Relaxed structures: AlBN2

In AlBN2, every Al atom was replaced by Sc or Ga. Each began in the structure of AlBN2, and the atoms and the lattice relaxed within its symmetry.

GaBN2 (Aem2), held on the lattice of AlBN2, relaxed in r2SCAN+rVV10 (VASP):
{"group": "Aem2", "cell": {"a": 5.783, "b": 5.923, "c": 4.712}, "sites": [["B", "4c", 0.1104, 0.25, 0.7447], ["Ga", "4c", 0.3561, 0.25, 0.2425], ["N", "4c", 0.0842, 0.25, 0.051], ["N", "4c", 0.3414, 0.25, 0.6284]]}

GaBN2 (Aem2), held on the lattice of AlBN2, relaxed in rev-vdW-DF2 (VASP):
{"group": "Aem2", "cell": {"a": 5.816, "b": 5.886, "c": 4.732}, "sites": [["B", "4c", 0.11, 0.25, 0.7449], ["Ga", "4c", 0.3564, 0.25, 0.2424], ["N", "4c", 0.0841, 0.25, 0.051], ["N", "4c", 0.3406, 0.25, 0.6283]]}
